Crystal record: IrPbTe4 (P2/m)

IrPbTe4 was built from IrSnS4 (P2/m) by replacing S by Te, then replacing Sn by Pb.

How was it computed?
Structure relaxed by r2SCAN+rVV10 in our DFT code. Also run on that structure: the hybrid HSE06 (our DFT code). Relaxed separately: rVV10 (our DFT code).

Computing times, on virtual CPUs of a shared AMD EPYC server
Method | k-points | One run
r2SCAN+rVV10 (our DFT code) | 5×9×6 | 52 s on 1 CPU
r2SCAN+rVV10 (VASP) | 5×9×6 | not given
rVV10 (our DFT code) | 5×9×6 | 50 s on 1 CPU
r2SCAN (our DFT code) | 5×9×6 | 47 s on 1 CPU
OFR2 (VASP) | 5×9×6 | not given
HSE06 (our DFT code) | 4×7×5 | 57 s on 4 CPUs
One run is the wall time to compute the 6-atom cell from scratch, at fixed geometry with those k-points, plus any analysis of its bands, orbitals and charges, which differs between methods.

HSE06 tends to make a metal's bands too wide and its moments too large, so a GGA is often nearer to measurement. The density of states is a broadened average over interpolated bands, and can be 20% or more from the value at the Fermi level itself.

Where are the atoms?
The crystal is monoclinic, P2/m (No. 10), with a = 5.366 Å, b = 4.112 Å, c = 7.563 Å, β = 92.9°. Its sites are Te 2m (0.260, 0, 0.370), 2n (0.700, 1/2, 0.210); Pb 1a (0, 0, 0); Ir 1f (0, 1/2, 1/2).

What does the calculation predict?
Property | Method and value
Formation energy (eV/atom) | r2SCAN+rVV10 gives −0.217, rVV10 gives −0.139
Volume per atom (Å³) | r2SCAN+rVV10 gives 27.77, rVV10 gives 29.64
Bulk modulus (GPa) | r2SCAN+rVV10 gives 58, rVV10 gives 49
Density of states at E_F (states/eV per atom) | r2SCAN+rVV10 gives 0.42, HSE06 gives 0.33, rVV10 gives 0.55
Shear modulus (GPa) | r2SCAN+rVV10 gives 29, rVV10 gives 23
Debye temperature from elasticity (K) | r2SCAN+rVV10 gives 197, rVV10 gives 177
Highest phonon at Γ (cm⁻¹) | rVV10 gives 150

It has no band gap in r2SCAN+rVV10. It has none in HSE06 either.

What is known of its stability?
At 0 K, rVV10 finds no imaginary vibration at the zone centre.